Relaxed structures: GeSi5N8

A uniaxial stress strained GeSi5N8 along [111]. Positive strain is tensile. The atoms and the rest of the lattice relaxed, so that the only stress is the imposed one.

GeSi5N8 (F-43m), relaxed in r2SCAN (our DFT code):
{"group": "F-43m", "cell": {"a": 7.807}, "sites": [["Ge", "4a", 0, 0, 0], ["N", "16e", 0.1176, 0.1176, 0.3824], ["N", "16e", 0.1364, 0.1364, 0.8636], ["Si", "4c", 0.25, 0.25, 0.25], ["Si", "16e", 0.1252, 0.1252, 0.6252]]}

GeSi5N8 (F-43m), relaxed in GAM (VASP):
{"group": "F-43m", "cell": {"a": 7.83}, "sites": [["Ge", "4a", 0, 0, 0], ["N", "16e", 0.1178, 0.1178, 0.6178], ["N", "16e", 0.1367, 0.1367, 0.1367], ["Si", "4d", 0.25, 0.25, 0.75], ["Si", "16e", 0.1253, 0.1253, 0.3747]]}

GeSi5N8 (F-43m), relaxed in r2SCAN+D3(BJ)-ATM (our DFT code):
{"group": "F-43m", "cell": {"a": 7.791}, "sites": [["Ge", "4a", 0, 0, 0], ["N", "16e", 0.1176, 0.1176, 0.3824], ["N", "16e", 0.1364, 0.1364, 0.8636], ["Si", "4c", 0.25, 0.25, 0.25], ["Si", "16e", 0.1252, 0.1252, 0.6252]]}

GeSi5N8 (F-43m), relaxed in HSE06 (our DFT code):
{"group": "F-43m", "cell": {"a": 7.787}, "sites": [["Ge", "4a", 0, 0, 0], ["N", "16e", 0.1175, 0.1175, 0.3825], ["N", "16e", 0.1364, 0.1364, 0.8636], ["Si", "4c", 0.25, 0.25, 0.25], ["Si", "16e", 0.1252, 0.1252, 0.6252]]}

GeSi5N8 (F-43m), -1.6% uniaxial strain along [111], relaxed in r2SCAN (our DFT code):
{"group": "R3m", "cell": {"a": 5.53, "c": 13.306}, "sites": [["Ge", "3a", 0, 0, 0.9991], ["N", "3a", 0, 0, 0.136], ["N", "3a", 0, 0, 0.6178], ["N", "9b", 0.0196, 0.5098, 0.1276], ["N", "9b", 0.1819, 0.3639, 0.9546], ["Si", "3a", 0, 0, 0.375], ["Si", "3a", 0, 0, 0.7505], ["Si", "9b", 0.0007, 0.5003, 0.875]]}

GeSi5N8 (F-43m), -1.6% uniaxial strain along [111], relaxed in PBEsol (our DFT code):
{"group": "R3m", "cell": {"a": 5.54, "c": 13.328}, "sites": [["Ge", "3a", 0, 0, 0.001], ["N", "3a", 0, 0, 0.3823], ["N", "3a", 0, 0, 0.8639], ["N", "9b", 0.0306, 0.5153, 0.3788], ["N", "9b", 0.1765, 0.3529, 0.2057], ["Si", "3a", 0, 0, 0.2495], ["Si", "3a", 0, 0, 0.625], ["Si", "9b", 0.1669, 0.3338, 0.4583]]}

GeSi5N8 (F-43m), -1.6% uniaxial strain along [111], relaxed in GAM (VASP):
{"group": "R3m", "cell": {"a": 5.545, "c": 13.345}, "sites": [["Ge", "3a", 0, 0, 0.001], ["N", "3a", 0, 0, 0.382], ["N", "3a", 0, 0, 0.8638], ["N", "9b", 0.0314, 0.5157, 0.3789], ["N", "9b", 0.1762, 0.3523, 0.2057], ["Si", "3a", 0, 0, 0.2496], ["Si", "3a", 0, 0, 0.6251], ["Si", "9b", 0.1672, 0.3344, 0.4583]]}

GeSi5N8 (F-43m), -1.6% uniaxial strain along [111], relaxed in r2SCAN+D3(BJ)-ATM (our DFT code):
{"group": "R3m", "cell": {"a": 5.518, "c": 13.278}, "sites": [["Ge", "3a", 0, 0, 0.001], ["N", "3a", 0, 0, 0.3822], ["N", "3a", 0, 0, 0.864], ["N", "9b", 0.0304, 0.5152, 0.3788], ["N", "9b", 0.1764, 0.3528, 0.2057], ["Si", "3a", 0, 0, 0.2495], ["Si", "3a", 0, 0, 0.625], ["Si", "9b", 0.167, 0.334, 0.4583]]}

GeSi5N8 (F-43m), -1.6% uniaxial strain along [111], relaxed in HSE06 (our DFT code):
{"group": "R3m", "cell": {"a": 5.517, "c": 13.273}, "sites": [["Ge", "3a", 0, 0, 0.999], ["N", "3a", 0, 0, 0.136], ["N", "3a", 0, 0, 0.6177], ["N", "9b", 0.0197, 0.5098, 0.1276], ["N", "9b", 0.1819, 0.3637, 0.9546], ["Si", "3a", 0, 0, 0.3749], ["Si", "3a", 0, 0, 0.7505], ["Si", "9b", 0.0007, 0.5004, 0.875]]}

GeSi5N8 (F-43m), -0.8% uniaxial strain along [111], relaxed in r2SCAN (our DFT code):
{"group": "R3m", "cell": {"a": 5.525, "c": 13.414}, "sites": [["Ge", "3a", 0, 0, 0.0005], ["N", "3a", 0, 0, 0.3823], ["N", "3a", 0, 0, 0.8638], ["N", "9b", 0.0305, 0.5152, 0.3788], ["N", "9b", 0.1765, 0.353, 0.2058], ["Si", "3a", 0, 0, 0.2498], ["Si", "3a", 0, 0, 0.6251], ["Si", "9b", 0.167, 0.3339, 0.4583]]}

GeSi5N8 (F-43m), -0.8% uniaxial strain along [111], relaxed in PBEsol (our DFT code):
{"group": "R3m", "cell": {"a": 5.535, "c": 13.436}, "sites": [["Ge", "3a", 0, 0, 0.0005], ["N", "3a", 0, 0, 0.3823], ["N", "3a", 0, 0, 0.8637], ["N", "9b", 0.0306, 0.5153, 0.3788], ["N", "9b", 0.1765, 0.3531, 0.2058], ["Si", "3a", 0, 0, 0.2498], ["Si", "3a", 0, 0, 0.6251], ["Si", "9b", 0.1669, 0.3338, 0.4583]]}

GeSi5N8 (F-43m), -0.8% uniaxial strain along [111], relaxed in GAM (VASP):
{"group": "R3m", "cell": {"a": 5.541, "c": 13.453}, "sites": [["Ge", "3a", 0, 0, 0.0005], ["N", "3a", 0, 0, 0.3821], ["N", "3a", 0, 0, 0.8636], ["N", "9b", 0.0313, 0.5157, 0.3789], ["N", "9b", 0.1762, 0.3525, 0.2058], ["Si", "3a", 0, 0, 0.2498], ["Si", "3a", 0, 0, 0.6252], ["Si", "9b", 0.1671, 0.3343, 0.4583]]}

GeSi5N8 (F-43m), -0.8% uniaxial strain along [111], relaxed in r2SCAN+D3(BJ)-ATM (our DFT code):
{"group": "R3m", "cell": {"a": 5.513, "c": 13.386}, "sites": [["Ge", "3a", 0, 0, 0.0005], ["N", "3a", 0, 0, 0.3823], ["N", "3a", 0, 0, 0.8638], ["N", "9b", 0.0304, 0.5152, 0.3788], ["N", "9b", 0.1765, 0.3529, 0.2058], ["Si", "3a", 0, 0, 0.2498], ["Si", "3a", 0, 0, 0.6251], ["Si", "9b", 0.167, 0.3339, 0.4583]]}

GeSi5N8 (F-43m), -0.8% uniaxial strain along [111], relaxed in HSE06 (our DFT code):
{"group": "R3m", "cell": {"a": 5.512, "c": 13.38}, "sites": [["Ge", "3a", 0, 0, 0.0005], ["N", "3a", 0, 0, 0.3823], ["N", "3a", 0, 0, 0.8638], ["N", "9b", 0.0303, 0.5152, 0.3788], ["N", "9b", 0.1766, 0.3531, 0.2058], ["Si", "3a", 0, 0, 0.2498], ["Si", "3a", 0, 0, 0.6251], ["Si", "9b", 0.167, 0.334, 0.4583]]}

GeSi5N8 (F-43m), +0.8% uniaxial strain along [111], relaxed in r2SCAN (our DFT code):
{"group": "R3m", "cell": {"a": 5.516, "c": 13.631}, "sites": [["Ge", "3a", 0, 0, 0.9996], ["N", "3a", 0, 0, 0.3826], ["N", "3a", 0, 0, 0.8634], ["N", "9b", 0.0304, 0.5152, 0.3788], ["N", "9b", 0.1766, 0.3532, 0.2059], ["Si", "3a", 0, 0, 0.2502], ["Si", "3a", 0, 0, 0.6253], ["Si", "9b", 0.1669, 0.3338, 0.4582]]}

GeSi5N8 (F-43m), +0.8% uniaxial strain along [111], relaxed in PBEsol (our DFT code):
{"group": "R3m", "cell": {"a": 5.525, "c": 13.653}, "sites": [["Ge", "3a", 0, 0, 0.9995], ["N", "3a", 0, 0, 0.3826], ["N", "3a", 0, 0, 0.8633], ["N", "9b", 0.0305, 0.5153, 0.3788], ["N", "9b", 0.1766, 0.3533, 0.2059], ["Si", "3a", 0, 0, 0.2502], ["Si", "3a", 0, 0, 0.6252], ["Si", "9b", 0.1668, 0.3337, 0.4583]]}

GeSi5N8 (F-43m), +0.8% uniaxial strain along [111], relaxed in GAM (VASP):
{"group": "R3m", "cell": {"a": 5.533, "c": 13.67}, "sites": [["Ge", "3a", 0, 0, 0.0005], ["N", "3a", 0, 0, 0.137], ["N", "3a", 0, 0, 0.6175], ["N", "9b", 0.0194, 0.5097, 0.1273], ["N", "9b", 0.1822, 0.3645, 0.9544], ["Si", "3a", 0, 0, 0.3746], ["Si", "3a", 0, 0, 0.7499], ["Si", "9b", 0.0008, 0.5004, 0.8751]]}

GeSi5N8 (F-43m), +0.8% uniaxial strain along [111], relaxed in r2SCAN+D3(BJ)-ATM (our DFT code):
{"group": "R3m", "cell": {"a": 5.505, "c": 13.602}, "sites": [["Ge", "3a", 0, 0, 0.0004], ["N", "3a", 0, 0, 0.1366], ["N", "3a", 0, 0, 0.6175], ["N", "9b", 0.0198, 0.5099, 0.1274], ["N", "9b", 0.1818, 0.3636, 0.9545], ["Si", "3a", 0, 0, 0.3747], ["Si", "3a", 0, 0, 0.7498], ["Si", "9b", 0.0005, 0.5002, 0.8751]]}

GeSi5N8 (F-43m), +0.8% uniaxial strain along [111], relaxed in HSE06 (our DFT code):
{"group": "R3m", "cell": {"a": 5.502, "c": 13.596}, "sites": [["Ge", "3a", 0, 0, 0.0004], ["N", "3a", 0, 0, 0.1366], ["N", "3a", 0, 0, 0.6174], ["N", "9b", 0.02, 0.51, 0.1274], ["N", "9b", 0.1818, 0.3636, 0.9545], ["Si", "3a", 0, 0, 0.3747], ["Si", "3a", 0, 0, 0.7498], ["Si", "9b", 0.0005, 0.5003, 0.8751]]}

GeSi5N8 (F-43m), +1.6% uniaxial strain along [111], relaxed in r2SCAN (our DFT code):
{"group": "R3m", "cell": {"a": 5.513, "c": 13.739}, "sites": [["Ge", "3a", 0, 0, 0.0008], ["N", "3a", 0, 0, 0.1369], ["N", "3a", 0, 0, 0.6172], ["N", "9b", 0.0199, 0.51, 0.1273], ["N", "9b", 0.1818, 0.3637, 0.9545], ["Si", "3a", 0, 0, 0.3747], ["Si", "3a", 0, 0, 0.7497], ["Si", "9b", 0.0004, 0.5002, 0.8751]]}

GeSi5N8 (F-43m), +1.6% uniaxial strain along [111], relaxed in PBEsol (our DFT code):
{"group": "R3m", "cell": {"a": 5.521, "c": 13.761}, "sites": [["Ge", "3a", 0, 0, 0.0009], ["N", "3a", 0, 0, 0.1369], ["N", "3a", 0, 0, 0.6172], ["N", "9b", 0.02, 0.51, 0.1273], ["N", "9b", 0.1819, 0.3638, 0.9545], ["Si", "3a", 0, 0, 0.3747], ["Si", "3a", 0, 0, 0.7496], ["Si", "9b", 0.0003, 0.5001, 0.8751]]}

GeSi5N8 (F-43m), +1.6% uniaxial strain along [111], relaxed in GAM (VASP):
{"group": "R3m", "cell": {"a": 5.53, "c": 13.779}, "sites": [["Ge", "3a", 0, 0, 0.9991], ["N", "3a", 0, 0, 0.3827], ["N", "3a", 0, 0, 0.8626], ["N", "9b", 0.0311, 0.5155, 0.3789], ["N", "9b", 0.1764, 0.3528, 0.2062], ["Si", "3a", 0, 0, 0.2502], ["Si", "3a", 0, 0, 0.6255], ["Si", "9b", 0.167, 0.334, 0.4582]]}

GeSi5N8 (F-43m), +1.6% uniaxial strain along [111], relaxed in r2SCAN+D3(BJ)-ATM (our DFT code):
{"group": "R3m", "cell": {"a": 5.501, "c": 13.71}, "sites": [["Ge", "3a", 0, 0, 0.0008], ["N", "3a", 0, 0, 0.1368], ["N", "3a", 0, 0, 0.6172], ["N", "9b", 0.0198, 0.5099, 0.1273], ["N", "9b", 0.1818, 0.3635, 0.9545], ["Si", "3a", 0, 0, 0.3747], ["Si", "3a", 0, 0, 0.7496], ["Si", "9b", 0.0004, 0.5002, 0.8751]]}

GeSi5N8 (F-43m), +1.6% uniaxial strain along [111], relaxed in HSE06 (our DFT code):
{"group": "R3m", "cell": {"a": 5.498, "c": 13.704}, "sites": [["Ge", "3a", 0, 0, 0.0009], ["N", "3a", 0, 0, 0.1368], ["N", "3a", 0, 0, 0.6172], ["N", "9b", 0.0201, 0.51, 0.1273], ["N", "9b", 0.1818, 0.3635, 0.9545], ["Si", "3a", 0, 0, 0.3746], ["Si", "3a", 0, 0, 0.7496], ["Si", "9b", 0.0005, 0.5002, 0.8751]]}

GeSi5N8 (F-43m), +1.6% uniaxial strain along [111], other dimensions held, relaxed in r2SCAN (our DFT code):
{"group": "R3m", "cell": {"a": 5.521, "c": 13.739}, "sites": [["Ge", "3a", 0, 0, 0.9992], ["N", "3a", 0, 0, 0.3828], ["N", "3a", 0, 0, 0.8631], ["N", "9b", 0.0304, 0.5152, 0.3788], ["N", "9b", 0.1767, 0.3533, 0.206], ["Si", "3a", 0, 0, 0.2503], ["Si", "3a", 0, 0, 0.6253], ["Si", "9b", 0.1669, 0.3338, 0.4582]]}

GeSi5N8 (F-43m), +1.6% uniaxial strain along [111], other dimensions held, relaxed in PBEsol (our DFT code):
{"group": "R3m", "cell": {"a": 5.53, "c": 13.761}, "sites": [["Ge", "3a", 0, 0, 0.0008], ["N", "3a", 0, 0, 0.1369], ["N", "3a", 0, 0, 0.6172], ["N", "9b", 0.0201, 0.51, 0.1273], ["N", "9b", 0.1819, 0.3639, 0.9545], ["Si", "3a", 0, 0, 0.3747], ["Si", "3a", 0, 0, 0.7496], ["Si", "9b", 0.0003, 0.5001, 0.8751]]}

GeSi5N8 (F-43m), +1.6% uniaxial strain along [111], other dimensions held, relaxed in GAM (VASP):
{"group": "R3m", "cell": {"a": 5.537, "c": 13.779}, "sites": [["Ge", "3a", 0, 0, 0.9992], ["N", "3a", 0, 0, 0.3827], ["N", "3a", 0, 0, 0.8627], ["N", "9b", 0.0312, 0.5156, 0.3789], ["N", "9b", 0.1764, 0.3528, 0.2062], ["Si", "3a", 0, 0, 0.2502], ["Si", "3a", 0, 0, 0.6255], ["Si", "9b", 0.167, 0.3341, 0.4582]]}

GeSi5N8 (F-43m), +1.6% uniaxial strain along [111], other dimensions held, relaxed in r2SCAN+D3(BJ)-ATM (our DFT code):
{"group": "R3m", "cell": {"a": 5.509, "c": 13.71}, "sites": [["Ge", "3a", 0, 0, 0.0008], ["N", "3a", 0, 0, 0.1368], ["N", "3a", 0, 0, 0.6172], ["N", "9b", 0.0199, 0.5099, 0.1273], ["N", "9b", 0.1818, 0.3636, 0.9545], ["Si", "3a", 0, 0, 0.3747], ["Si", "3a", 0, 0, 0.7497], ["Si", "9b", 0.0004, 0.5002, 0.8751]]}

GeSi5N8 (F-43m), +1.6% uniaxial strain along [111], other dimensions held, relaxed in HSE06 (our DFT code):
{"group": "R3m", "cell": {"a": 5.507, "c": 13.704}, "sites": [["Ge", "3a", 0, 0, 0.0008], ["N", "3a", 0, 0, 0.1368], ["N", "3a", 0, 0, 0.6172], ["N", "9b", 0.0201, 0.5101, 0.1273], ["N", "9b", 0.1818, 0.3636, 0.9545], ["Si", "3a", 0, 0, 0.3746], ["Si", "3a", 0, 0, 0.7497], ["Si", "9b", 0.0005, 0.5002, 0.8751]]}
